Relaxed structures: WTiMo2Te8

In WTiMo2Te8, every Ti atom was replaced by V or Sn. Each began in the structure of WTiMo2Te8, and the atoms and the lattice relaxed within its symmetry.

WTiMo2Te8 (P3m1), relaxed in LDA (SIESTA):
{"group": "P3m1", "cell": {"a": 3.534, "c": 27.311}, "sites": [["Mo", "1a", 0, 0, 0.8751], ["Mo", "1c", "2/3", "1/3", 0.6252], ["Te", "1a", 0, 0, 0.0587], ["Te", "1a", 0, 0, 0.1912], ["Te", "1a", 0, 0, 0.5591], ["Te", "1a", 0, 0, 0.6911], ["Te", "1c", "2/3", "1/3", 0.3081], ["Te", "1c", "2/3", "1/3", 0.4417], ["Te", "1c", "2/3", "1/3", 0.809], ["Te", "1c", "2/3", "1/3", 0.9411], ["Ti", "1a", 0, 0, 0.3749], ["W", "1c", "2/3", "1/3", 0.1249]]}

WVMo2Te8 (P3m1), spin-polarized, relaxed in LDA (SIESTA):
{"group": "P3m1", "cell": {"a": 3.512, "c": 27.142}, "sites": [["Mo", "1a", 0, 0, 0.8751], ["Mo", "1c", "2/3", "1/3", 0.6223], ["Te", "1a", 0, 0, 0.0605], ["Te", "1a", 0, 0, 0.1945], ["Te", "1a", 0, 0, 0.5556], ["Te", "1a", 0, 0, 0.689], ["Te", "1c", "2/3", "1/3", 0.3111], ["Te", "1c", "2/3", "1/3", 0.439], ["Te", "1c", "2/3", "1/3", 0.8083], ["Te", "1c", "2/3", "1/3", 0.9418], ["V", "1a", 0, 0, 0.3751], ["W", "1c", "2/3", "1/3", 0.1275]]}

WSnMo2Te8 (P3m1), unstable to distortion according to a learned potential, relaxed in LDA (SIESTA):
{"group": "P3m1", "cell": {"a": 3.517, "c": 28.467}, "sites": [["Mo", "1a", 0, 0, 0.8751], ["Mo", "1c", "2/3", "1/3", 0.6343], ["Sn", "1a", 0, 0, 0.3751], ["Te", "1a", 0, 0, 0.0516], ["Te", "1a", 0, 0, 0.1793], ["Te", "1a", 0, 0, 0.5707], ["Te", "1a", 0, 0, 0.6978], ["Te", "1c", "2/3", "1/3", 0.2913], ["Te", "1c", "2/3", "1/3", 0.4591], ["Te", "1c", "2/3", "1/3", 0.8115], ["Te", "1c", "2/3", "1/3", 0.9387], ["W", "1c", "2/3", "1/3", 0.1155]]}
